Relaxed structures: In2Ga2Se3Te

In In2Ga2Se3Te, every In atom was replaced by Ag, Au, Hg or Tl. Each began in the structure of In2Ga2Se3Te, and the atoms and the lattice relaxed within its symmetry.

Ag2Ga2Se3Te (P3m1), unstable to distortion according to a learned potential, relaxed in PBE+D3(BJ) (VASP):
{"group": "P3m1", "cell": {"a": 3.755, "c": 15.988}, "sites": [["Ag", "1a", 0, 0, 0.0831], ["Ag", "1c", "2/3", "1/3", 0.5648], ["Ga", "1a", 0, 0, 0.9254], ["Ga", "1c", "2/3", "1/3", 0.4075], ["Se", "1b", "1/3", "2/3", 0.3304], ["Se", "1c", "2/3", "1/3", 0.1657], ["Se", "1c", "2/3", "1/3", 0.848], ["Te", "1b", "1/3", "2/3", 0.675]]}

Hg2Ga2Se3Te (P3m1), relaxed in PBE+D3(BJ) (VASP):
{"group": "P3m1", "cell": {"a": 3.749, "c": 17.02}, "sites": [["Ga", "1a", 0, 0, 0.925], ["Ga", "1c", "2/3", "1/3", 0.4076], ["Hg", "1a", 0, 0, 0.073], ["Hg", "1c", "2/3", "1/3", 0.5556], ["Se", "1b", "1/3", "2/3", 0.3378], ["Se", "1c", "2/3", "1/3", 0.1697], ["Se", "1c", "2/3", "1/3", 0.8542], ["Te", "1b", "1/3", "2/3", 0.6771]]}

Tl2Ga2Se3Te (P3m1), relaxed in PBE+D3(BJ) (VASP):
{"group": "P3m1", "cell": {"a": 4.015, "c": 16.292}, "sites": [["Ga", "1a", 0, 0, 0.9168], ["Ga", "1c", "2/3", "1/3", 0.4057], ["Se", "1b", "1/3", "2/3", 0.3415], ["Se", "1c", "2/3", "1/3", 0.166], ["Se", "1c", "2/3", "1/3", 0.8518], ["Te", "1b", "1/3", "2/3", 0.6711], ["Tl", "1a", 0, 0, 0.0793], ["Tl", "1c", "2/3", "1/3", 0.5677]]}

Ag2Ga2Se3Te (P3m1), held on the lattice of In2Ga2Se3Te, relaxed in PBE+D3(BJ) (VASP):
{"group": "P3m1", "cell": {"a": 3.971, "c": 16.44}, "sites": [["Ag", "1a", 0, 0, 0.0795], ["Ag", "1c", "2/3", "1/3", 0.5729], ["Ga", "1a", 0, 0, 0.9232], ["Ga", "1c", "2/3", "1/3", 0.4171], ["Se", "1b", "1/3", "2/3", 0.3489], ["Se", "1c", "2/3", "1/3", 0.1396], ["Se", "1c", "2/3", "1/3", 0.8542], ["Te", "1b", "1/3", "2/3", 0.6646]]}
